Relaxed structures: IrCo4Al5

Films of IrCo4Al5 with (110) faces were cut to different thicknesses. Each has the bulk's composition, and bare surfaces. The in-plane lattice was held at the bulk's, and all atoms relaxed.

The (110) surface of IrCo4Al5 (P4/mmm), 4.1 Å film, relaxed in r2SCAN:
20
Lattice="14.2505 0 0 0 4.0585 0 0 0 15.0281" pbc="T T F"
Al 1.478 0 6.422
Al 12.772 0 6.422
Al 4.305 0 6.474
Al 7.125 0 6.468
Al 9.945 0 6.474
Ir 0 2.029 6.484
Co 2.898 2.029 6.59
Co 5.719 2.029 6.586
Co 8.532 2.029 6.586
Co 11.353 2.029 6.59
Co 2.898 0 8.438
Co 5.719 0 8.442
Co 8.532 0 8.442
Co 11.353 0 8.438
Ir 0 0 8.545
Al 1.478 2.029 8.606
Al 4.305 2.029 8.554
Al 7.125 2.029 8.56
Al 9.945 2.029 8.554
Al 12.772 2.029 8.606

The (110) surface of IrCo4Al5 (P4/mmm), 4.1 Å film, relaxed in PBEsol:
20
Lattice="14.2383 0 0 0 4.0561 0 0 0 15.0281" pbc="T T F"
Al 1.472 0 6.369
Al 4.307 0 6.424
Al 7.119 0 6.428
Al 9.931 0 6.424
Al 12.766 0 6.369
Ir 0 2.028 6.504
Co 2.894 2.028 6.637
Co 5.713 2.028 6.611
Co 8.525 2.028 6.611
Co 11.344 2.028 6.637
Co 2.894 0 8.391
Co 5.713 0 8.417
Co 8.525 0 8.417
Co 11.344 0 8.391
Ir 0 0 8.524
Al 4.307 2.028 8.604
Al 7.119 2.028 8.6
Al 9.931 2.028 8.604
Al 1.472 2.028 8.659
Al 12.766 2.028 8.659

The (110) surface of IrCo4Al5 (P4/mmm), 6.1 Å film, relaxed in r2SCAN:
30
Lattice="14.2505 0 0 0 4.0585 0 0 0 17.0562" pbc="T T F"
Al 1.518 0 6.381
Al 12.732 0 6.381
Al 4.318 0 6.475
Al 7.125 0 6.475
Al 9.932 0 6.475
Ir 0 2.029 6.499
Co 2.922 2.029 6.594
Co 5.718 2.029 6.612
Co 8.533 2.029 6.612
Co 11.329 2.029 6.594
Ir 0 0 8.528
Co 2.9 0 8.528
Co 5.719 0 8.528
Co 8.531 0 8.528
Co 11.351 0 8.528
Al 1.521 2.029 8.528
Al 4.309 2.029 8.528
Al 7.125 2.029 8.528
Al 9.941 2.029 8.528
Al 12.73 2.029 8.528
Co 5.718 2.029 10.444
Co 8.533 2.029 10.444
Co 2.922 2.029 10.462
Co 11.329 2.029 10.462
Al 4.318 0 10.581
Al 7.125 0 10.581
Al 9.932 0 10.581
Ir 0 2.029 10.557
Al 1.518 0 10.675
Al 12.732 0 10.675

The (110) surface of IrCo4Al5 (P4/mmm), 6.1 Å film, relaxed in PBEsol:
30
Lattice="14.2383 0 0 0 4.0561 0 0 0 17.0562" pbc="T T F"
Al 1.52 0 6.371
Al 12.718 0 6.371
Al 4.316 0 6.462
Al 7.119 0 6.463
Al 9.922 0 6.462
Ir 0 2.028 6.511
Co 2.921 2.028 6.595
Co 5.714 2.028 6.614
Co 8.524 2.028 6.614
Co 11.317 2.028 6.595
Ir 0 0 8.528
Co 2.9 0 8.528
Co 5.715 0 8.528
Co 8.523 0 8.528
Co 11.339 0 8.528
Al 1.526 2.028 8.528
Al 4.306 2.028 8.528
Al 7.119 2.028 8.528
Al 9.932 2.028 8.528
Al 12.712 2.028 8.528
Co 5.714 2.028 10.442
Co 8.524 2.028 10.442
Ir 0 2.028 10.545
Co 2.921 2.028 10.461
Co 11.317 2.028 10.461
Al 4.316 0 10.595
Al 7.119 0 10.593
Al 9.922 0 10.595
Al 1.52 0 10.685
Al 12.718 0 10.685

The (110) surface of IrCo4Al5 (P4/mmm), 8.1 Å film, relaxed in r2SCAN:
40
Lattice="14.2505 0 0 0 4.0585 0 0 0 19.0843" pbc="T T F"
Al 1.529 0 6.361
Al 12.722 0 6.361
Al 4.331 0 6.469
Al 7.125 0 6.48
Al 9.919 0 6.469
Ir 0 2.029 6.481
Co 2.942 2.029 6.591
Co 5.722 2.029 6.631
Co 8.529 2.029 6.631
Co 11.309 2.029 6.591
Ir 0 0 8.535
Co 2.907 0 8.546
Co 11.343 0 8.546
Al 1.532 2.029 8.493
Al 4.31 2.029 8.54
Al 7.125 2.029 8.543
Al 9.94 2.029 8.54
Al 12.718 2.029 8.493
Co 5.718 0 8.562
Co 8.533 0 8.562
Al 4.31 0 10.544
Al 7.125 0 10.541
Al 9.94 0 10.544
Ir 0 2.029 10.549
Co 2.907 2.029 10.539
Co 5.718 2.029 10.523
Co 8.533 2.029 10.523
Co 11.343 2.029 10.539
Al 1.532 0 10.591
Al 12.718 0 10.591
Co 2.942 0 12.493
Co 5.722 0 12.454
Co 8.529 0 12.454
Co 11.309 0 12.493
Ir 0 0 12.603
Al 4.331 2.029 12.615
Al 7.125 2.029 12.604
Al 9.919 2.029 12.615
Al 1.529 2.029 12.723
Al 12.722 2.029 12.723

The (110) surface of IrCo4Al5 (P4/mmm), 8.1 Å film, relaxed in PBEsol:
40
Lattice="14.2383 0 0 0 4.0561 0 0 0 19.0843" pbc="T T F"
Al 1.528 0 6.338
Al 12.71 0 6.338
Al 4.329 0 6.439
Al 9.909 0 6.439
Al 7.119 0 6.452
Ir 0 2.028 6.5
Co 2.942 2.028 6.602
Co 5.717 2.028 6.64
Co 8.521 2.028 6.64
Co 11.296 2.028 6.602
Ir 0 0 8.531
Co 2.908 0 8.533
Co 5.714 0 8.548
Co 8.524 0 8.548
Co 11.33 0 8.533
Al 1.537 2.028 8.507
Al 12.702 2.028 8.507
Al 4.309 2.028 8.553
Al 7.119 2.028 8.556
Al 9.929 2.028 8.553
Al 4.309 0 10.531
Al 7.119 0 10.528
Al 9.929 0 10.531
Co 5.714 2.028 10.537
Co 8.524 2.028 10.537
Al 1.537 0 10.577
Al 12.702 0 10.577
Ir 0 2.028 10.554
Co 2.908 2.028 10.552
Co 11.33 2.028 10.552
Co 5.717 0 12.444
Co 8.521 0 12.444
Co 2.942 0 12.482
Co 11.296 0 12.482
Ir 0 0 12.585
Al 4.329 2.028 12.645
Al 7.119 2.028 12.633
Al 9.909 2.028 12.645
Al 1.528 2.028 12.746
Al 12.71 2.028 12.746
